Orthorhombic Hg4SeTe2S from first principles

This crystal was derived from Hg4SeTe3 (Pmm2; itself made from Cd4SeTe3 by substitution) by replacing 33.3% of the Te by S in an ordered pattern, then rearranging the Se and Te atoms into a pattern of space group Cm.

PBEsol: plane-wave DFT (Quantum ESPRESSO), gave the structure
PET-OMAD-S+D3(BJ): machine-learned potential, relaxed for itself

Computing times, on virtual CPUs of a shared server
Method | k-points | One run
PBEsol (Quantum ESPRESSO) | 4×4×3 | 2.6 min on 8 CPUs
PET-OMAD-S+D3(BJ) | n/a | under 1 s on 1 CPU
One run is the wall time to compute the 16-atom cell from scratch, at fixed geometry with those k-points, plus any analysis of its bands, orbitals and charges, which differs between methods.

The formation energy's elemental references include the S8 molecule.

{"space_group": "Aem2 (No. 39)", "abc_angstrom": [8.875, 8.851, 12.516], "angles": [90, 90, 90], "sites": [["Se", "4c", 0.2312, 0.25, 0.6252], ["Te", "4c", 0.2428, 0.25, 0.1258], ["S", "4a", 0, 0, 0.3755], ["Te", "4b", 0.5, 0, 0.3747], ["Hg", "8d", 0.2334, 0.0097, 0.4969], ["Hg", "4c", 0.0026, 0.25, 0.7681], ["Hg", "4c", 0.5174, 0.25, 0.2368]]}

At 0 K, PET-OMAD-S+D3(BJ) finds a vibration that is very soft or unstable.

Method | Formation energy (eV/atom) | Volume per atom (Å³)
PBEsol | −0.141 | 30.73
PET-OMAD-S+D3(BJ) | −0.103 | 29.47

It has no band gap in PBEsol.